Computed properties of HfRuFeAl (F-43m)

This crystal was derived from HfRuCoAl (F-43m) by replacing Co by Fe.

Our DFT code relaxed the cell in r2SCAN, with our DFT code's soft PAW datasets, plane waves to 500 eV, Gaussian smearing of 0.1 eV. A copy was also relaxed with the hybrid HSE06 (our DFT code) and PBEsol (our DFT code).

Computing times, on virtual CPUs of a shared AMD EPYC server
Method | k-points | One run
r2SCAN (our DFT code) | 11×11×11 | 50 s on 1 CPU
r2SCAN (VASP) | 11×11×11 | not given
PBEsol (our DFT code) | 11×11×11 | 33 s on 1 CPU
r2SCAN+SOC (VASP) | 11×11×11 | not given
HSE06 (our DFT code) | 9×9×9 | 51 s on 8 CPUs
One run is the wall time to compute the 4-atom cell from scratch, at fixed geometry with those k-points, plus any analysis of its bands, orbitals and charges, which differs between methods.

r2SCAN tends to overstate a metal's moments. HSE06 tends to make a metal's bands too wide and its moments too large, so a GGA is often nearer to measurement. The density of states is a broadened average over interpolated bands, and can be 20% or more from the value at the Fermi level itself. Bulk HfRuFeAl was computed with parallel spins. At its relaxed geometry under PBEsol, one antiparallel start ends within 15 meV per magnetic atom, so the true order is left open. That test may not hold for r2SCAN, which finds much larger moments.

The crystal is cubic (F-43m). Its primitive cell in POSCAR format:
HfRuFeAl
1.0
0 3.0688 3.0688
3.0688 0 3.0688
3.0688 3.0688 0
Al Fe Ru Hf
1 1 1 1
Direct
0.5 0.5 0.5
0.75 0.75 0.75
0.25 0.25 0.25
0 0 0

Property | Method and value
Formation energy (eV/atom) | r2SCAN gives −0.455, HSE06 gives −0.384, PBEsol gives −0.524
Spin moment per atom (μB) | r2SCAN gives 0.23, HSE06 gives 0.25, PBEsol gives 0.19
Volume per atom (Å³) | r2SCAN gives 14.45, HSE06 gives 14.81, PBEsol gives 14.16
Bulk modulus (GPa) | PBEsol gives 195
Density of states at E_F (states/eV per atom) | r2SCAN gives 0.94, HSE06 gives 0.64, PBEsol gives 0.97

It has no band gap in r2SCAN, and the states at the Fermi level are mainly Fe d. It has none in HSE06 either. RPA@PBEsol in the program VASP has no result, as its orbitals don't keep the cell's spin state.

At 0 K, r2SCAN finds it unstable, with imaginary vibration at the zone centre (down to 235i cm⁻¹), though r2SCAN in the program VASP finds no imaginary vibration at the zone centre.